Relaxed structures: Ti4SnC2P

In Ti4SnC2P, one Ti atom in 16 (site 2 of 2) was replaced by Sc, Ta or W. All runs used one cell of 32 atoms, in which the atoms and the lattice relaxed.

Ti4SnC2P (P-6m2), relaxed in HSE06:
{"group": "P-6m2", "cell": {"a": 3.157, "c": 12.526}, "sites": [["C", "2i", "2/3", "1/3", 0.2718], ["P", "1d", "1/3", "2/3", 0.5], ["Sn", "1a", 0, 0, 0], ["Ti", "2g", 0, 0, 0.3653], ["Ti", "2h", "1/3", "2/3", 0.1851]]}

Ti4SnC2P (P-6m2), relaxed in HISS:
{"group": "P-6m2", "cell": {"a": 3.147, "c": 12.463}, "sites": [["C", "2i", "2/3", "1/3", 0.2718], ["P", "1d", "1/3", "2/3", 0.5], ["Sn", "1a", 0, 0, 0], ["Ti", "2g", 0, 0, 0.3658], ["Ti", "2h", "1/3", "2/3", 0.1852]]}

Sc substituting for Ti (site 2 of 2) in Ti4SnC2P (P-6m2), 1 in 16, relaxed in r2SCAN:
{"group": "P3m1", "cell": {"a": 6.381, "c": 12.64}, "sites": [["C", "1c", "2/3", "1/3", 0.2721], ["C", "1c", "2/3", "1/3", 0.7277], ["C", "3d", 0.1667, 0.3334, 0.7278], ["C", "3d", 0.1707, 0.3414, 0.2747], ["P", "1a", 0, 0, 0.5004], ["P", "3d", 0.501, 0.002, 0.5011], ["Sc", "1a", 0, 0, 0.1783], ["Sn", "1b", "1/3", "2/3", 0.0009], ["Sn", "3d", 0.3395, 0.1698, 0.9962], ["Ti", "1a", 0, 0, 0.8148], ["Ti", "1b", "1/3", "2/3", 0.3687], ["Ti", "1b", "1/3", "2/3", 0.6339], ["Ti", "3d", 0.0008, 0.5004, 0.8133], ["Ti", "3d", 0.0022, 0.5011, 0.1872], ["Ti", "3d", 0.3327, 0.1663, 0.6347], ["Ti", "3d", 0.3335, 0.1667, 0.366]]}

Sc substituting for Ti (site 2 of 2) in Ti4SnC2P (P-6m2), 1 in 16, relaxed in PBEsol:
{"group": "P3m1", "cell": {"a": 6.309, "c": 12.597}, "sites": [["C", "1c", "2/3", "1/3", 0.2718], ["C", "1c", "2/3", "1/3", 0.728], ["C", "3d", 0.1667, 0.3334, 0.728], ["C", "3d", 0.1705, 0.341, 0.2744], ["P", "1a", 0, 0, 0.5005], ["P", "3d", 0.5011, 0.0023, 0.501], ["Sc", "1a", 0, 0, 0.178], ["Sn", "1b", "1/3", "2/3", 0.0008], ["Sn", "3d", 0.3389, 0.1694, 0.9963], ["Ti", "1a", 0, 0, 0.8152], ["Ti", "1b", "1/3", "2/3", 0.3679], ["Ti", "1b", "1/3", "2/3", 0.6349], ["Ti", "3d", 0.0007, 0.5004, 0.8139], ["Ti", "3d", 0.0021, 0.5011, 0.1865], ["Ti", "3d", 0.3327, 0.1664, 0.6356], ["Ti", "3d", 0.3334, 0.1667, 0.3652]]}

Sc substituting for Ti (site 2 of 2) in Ti4SnC2P (P-6m2), 1 in 16, relaxed in HSE06:
{"group": "P3m1", "cell": {"a": 6.34, "c": 12.594}, "sites": [["C", "1c", "2/3", "1/3", 0.2724], ["C", "1c", "2/3", "1/3", 0.7275], ["C", "3d", 0.1667, 0.3335, 0.7274], ["C", "3d", 0.1709, 0.3418, 0.2751], ["P", "1a", 0, 0, 0.5003], ["P", "3d", 0.5012, 0.0024, 0.5011], ["Sc", "1a", 0, 0, 0.1785], ["Sn", "1b", "1/3", "2/3", 0.0013], ["Sn", "3d", 0.3393, 0.1696, 0.9959], ["Ti", "1a", 0, 0, 0.8145], ["Ti", "1b", "1/3", "2/3", 0.3693], ["Ti", "1b", "1/3", "2/3", 0.6336], ["Ti", "3d", 0.0012, 0.5006, 0.8129], ["Ti", "3d", 0.0026, 0.5013, 0.1876], ["Ti", "3d", 0.3325, 0.1662, 0.6347], ["Ti", "3d", 0.3337, 0.1669, 0.3661]]}

Sc substituting for Ti (site 2 of 2) in Ti4SnC2P (P-6m2), 1 in 16, relaxed in HISS:
{"group": "P3m1", "cell": {"a": 6.324, "c": 12.521}, "sites": [["C", "1c", "2/3", "1/3", 0.2724], ["C", "1c", "2/3", "1/3", 0.7275], ["C", "3d", 0.1667, 0.3335, 0.7274], ["C", "3d", 0.1711, 0.3422, 0.2753], ["P", "1a", 0, 0, 0.5002], ["P", "3d", 0.5012, 0.0025, 0.5013], ["Sc", "1a", 0, 0, 0.1783], ["Sn", "1b", "1/3", "2/3", 0.0014], ["Sn", "3d", 0.3396, 0.1698, 0.9957], ["Ti", "1a", 0, 0, 0.8146], ["Ti", "1b", "1/3", "2/3", 0.37], ["Ti", "1b", "1/3", "2/3", 0.6328], ["Ti", "3d", 0.0014, 0.5007, 0.8128], ["Ti", "3d", 0.0029, 0.5015, 0.1878], ["Ti", "3d", 0.3324, 0.1662, 0.6341], ["Ti", "3d", 0.3339, 0.167, 0.3666]]}

Ta substituting for Ti (site 2 of 2) in Ti4SnC2P (P-6m2), 1 in 16, relaxed in r2SCAN:
{"group": "P3m1", "cell": {"a": 6.366, "c": 12.564}, "sites": [["C", "1c", "2/3", "1/3", 0.2725], ["C", "1c", "2/3", "1/3", 0.7283], ["C", "3d", 0.1666, 0.3332, 0.7282], ["C", "3d", 0.167, 0.334, 0.2723], ["P", "1a", 0, 0, 0.5002], ["P", "3d", 0.0005, 0.5003, 0.5001], ["Sn", "1b", "1/3", "2/3", 0.9993], ["Sn", "3d", 0.3355, 0.1677, 0.999], ["Ta", "1a", 0, 0, 0.1835], ["Ti", "1a", 0, 0, 0.815], ["Ti", "1b", "1/3", "2/3", 0.3652], ["Ti", "1b", "1/3", "2/3", 0.6347], ["Ti", "3d", 0.0003, 0.5001, 0.8154], ["Ti", "3d", 0.3334, 0.1667, 0.6346], ["Ti", "3d", 0.3347, 0.1674, 0.3667], ["Ti", "3d", 0.5007, 0.0014, 0.1842]]}

Ta substituting for Ti (site 2 of 2) in Ti4SnC2P (P-6m2), 1 in 16, relaxed in PBEsol:
{"group": "P3m1", "cell": {"a": 6.296, "c": 12.525}, "sites": [["C", "1c", "2/3", "1/3", 0.2721], ["C", "1c", "2/3", "1/3", 0.7286], ["C", "3d", 0.1666, 0.3333, 0.7285], ["C", "3d", 0.1673, 0.3345, 0.2723], ["P", "1a", 0, 0, 0.5002], ["P", "3d", 0.0004, 0.5002, 0.5002], ["Sn", "1b", "1/3", "2/3", 0.9994], ["Sn", "3d", 0.3356, 0.1678, 0.9988], ["Ta", "1a", 0, 0, 0.1829], ["Ti", "1a", 0, 0, 0.8156], ["Ti", "1b", "1/3", "2/3", 0.3644], ["Ti", "1b", "1/3", "2/3", 0.6356], ["Ti", "3d", 0.0003, 0.5002, 0.8158], ["Ti", "3d", 0.3334, 0.1667, 0.6356], ["Ti", "3d", 0.3348, 0.1674, 0.3656], ["Ti", "3d", 0.5006, 0.0012, 0.1836]]}

Ta substituting for Ti (site 2 of 2) in Ti4SnC2P (P-6m2), 1 in 16, relaxed in HSE06:
{"group": "P3m1", "cell": {"a": 6.326, "c": 12.511}, "sites": [["C", "1c", "2/3", "1/3", 0.2728], ["C", "1c", "2/3", "1/3", 0.728], ["C", "3d", 0.1666, 0.3332, 0.7278], ["C", "3d", 0.1676, 0.3352, 0.273], ["P", "1a", 0, 0, 0.5001], ["P", "3d", 0.0002, 0.5001, 0.5001], ["Sn", "1b", "1/3", "2/3", 0.999], ["Sn", "3d", 0.3359, 0.168, 0.9989], ["Ta", "1a", 0, 0, 0.1833], ["Ti", "1a", 0, 0, 0.8145], ["Ti", "1b", "1/3", "2/3", 0.3657], ["Ti", "1b", "1/3", "2/3", 0.6346], ["Ti", "3d", 0.0003, 0.5001, 0.8149], ["Ti", "3d", 0.3335, 0.1667, 0.6345], ["Ti", "3d", 0.3344, 0.1672, 0.3668], ["Ti", "3d", 0.5005, 0.001, 0.1847]]}

Ta substituting for Ti (site 2 of 2) in Ti4SnC2P (P-6m2), 1 in 16, relaxed in HISS:
{"group": "P3m1", "cell": {"a": 6.305, "c": 12.452}, "sites": [["C", "1c", "2/3", "1/3", 0.2728], ["C", "1c", "2/3", "1/3", 0.728], ["C", "3d", 0.1666, 0.3332, 0.7278], ["C", "3d", 0.1678, 0.3356, 0.2731], ["P", "1a", 0, 0, 0.5001], ["P", "3d", 0.0001, 0.5001, 0.5001], ["Sn", "1b", "1/3", "2/3", 0.9989], ["Sn", "3d", 0.3362, 0.1681, 0.9988], ["Ta", "1a", 0, 0, 0.183], ["Ti", "1a", 0, 0, 0.8146], ["Ti", "1b", "1/3", "2/3", 0.3659], ["Ti", "1b", "1/3", "2/3", 0.6344], ["Ti", "3d", 0.0003, 0.5001, 0.8149], ["Ti", "3d", 0.3335, 0.1668, 0.6342], ["Ti", "3d", 0.3343, 0.1671, 0.367], ["Ti", "3d", 0.5004, 0.0009, 0.1847]]}

W substituting for Ti (site 2 of 2) in Ti4SnC2P (P-6m2), 1 in 16, relaxed in r2SCAN:
{"group": "P3m1", "cell": {"a": 6.353, "c": 12.524}, "sites": [["C", "1c", "2/3", "1/3", 0.2723], ["C", "1c", "2/3", "1/3", 0.729], ["C", "3d", 0.1662, 0.3325, 0.2711], ["C", "3d", 0.1667, 0.3334, 0.7286], ["P", "1a", 0, 0, 0.5], ["P", "3d", 0.0007, 0.5003, 0.4993], ["Sn", "1b", "1/3", "2/3", 0.9991], ["Sn", "3d", 0.3327, 0.1664, 0.0008], ["Ti", "1a", 0, 0, 0.8151], ["Ti", "1b", "1/3", "2/3", 0.3644], ["Ti", "1b", "1/3", "2/3", 0.635], ["Ti", "3d", 0.0003, 0.5002, 0.8167], ["Ti", "3d", 0.3337, 0.1669, 0.6345], ["Ti", "3d", 0.3339, 0.1669, 0.3661], ["Ti", "3d", 0.5011, 0.0023, 0.1828], ["W", "1a", 0, 0, 0.1856]]}

W substituting for Ti (site 2 of 2) in Ti4SnC2P (P-6m2), 1 in 16, relaxed in PBEsol:
{"group": "P3m1", "cell": {"a": 6.284, "c": 12.484}, "sites": [["C", "1c", "2/3", "1/3", 0.2721], ["C", "1c", "2/3", "1/3", 0.729], ["C", "3d", 0.1664, 0.3327, 0.2712], ["C", "3d", 0.1667, 0.3334, 0.7287], ["P", "1a", 0, 0, 0.5], ["P", "3d", 0.0008, 0.5004, 0.4995], ["Sn", "1b", "1/3", "2/3", 0.9993], ["Sn", "3d", 0.3331, 0.1666, 0.0005], ["Ti", "1a", 0, 0, 0.8156], ["Ti", "1b", "1/3", "2/3", 0.3638], ["Ti", "1b", "1/3", "2/3", 0.6354], ["Ti", "3d", 0.0003, 0.5002, 0.817], ["Ti", "3d", 0.3336, 0.1668, 0.6351], ["Ti", "3d", 0.3342, 0.1671, 0.3654], ["Ti", "3d", 0.5011, 0.0023, 0.1824], ["W", "1a", 0, 0, 0.1852]]}

W substituting for Ti (site 2 of 2) in Ti4SnC2P (P-6m2), 1 in 16, relaxed in HSE06:
{"group": "P3m1", "cell": {"a": 6.311, "c": 12.471}, "sites": [["C", "1c", "2/3", "1/3", 0.2726], ["C", "1c", "2/3", "1/3", 0.7287], ["C", "3d", 0.1667, 0.3333, 0.7282], ["C", "3d", 0.1669, 0.3338, 0.2717], ["P", "1a", 0, 0, 0.5], ["P", "3d", 0.0003, 0.5001, 0.4993], ["Sn", "1b", "1/3", "2/3", 0.999], ["Sn", "3d", 0.3335, 0.1667, 0.0007], ["Ti", "1a", 0, 0, 0.8146], ["Ti", "1b", "1/3", "2/3", 0.3649], ["Ti", "1b", "1/3", "2/3", 0.635], ["Ti", "3d", 0.0003, 0.5002, 0.8164], ["Ti", "3d", 0.3334, 0.1667, 0.3661], ["Ti", "3d", 0.3338, 0.1669, 0.6345], ["Ti", "3d", 0.5009, 0.0019, 0.1832], ["W", "1a", 0, 0, 0.1848]]}

W substituting for Ti (site 2 of 2) in Ti4SnC2P (P-6m2), 1 in 16, relaxed in HISS:
{"group": "P3m1", "cell": {"a": 6.292, "c": 12.407}, "sites": [["C", "1c", "2/3", "1/3", 0.2727], ["C", "1c", "2/3", "1/3", 0.7287], ["C", "3d", 0.1667, 0.3334, 0.7281], ["C", "3d", 0.1672, 0.3344, 0.2718], ["P", "1a", 0, 0, 0.5001], ["P", "3d", 0.5, 0, 0.4993], ["Sn", "1b", "1/3", "2/3", 0.9989], ["Sn", "3d", 0.3336, 0.1668, 0.0007], ["Ti", "1a", 0, 0, 0.8144], ["Ti", "1b", "1/3", "2/3", 0.3655], ["Ti", "1b", "1/3", "2/3", 0.6346], ["Ti", "3d", 0.0004, 0.5002, 0.8164], ["Ti", "3d", 0.3332, 0.1666, 0.3663], ["Ti", "3d", 0.3338, 0.1669, 0.6343], ["Ti", "3d", 0.5008, 0.0016, 0.1833], ["W", "1a", 0, 0, 0.1847]]}
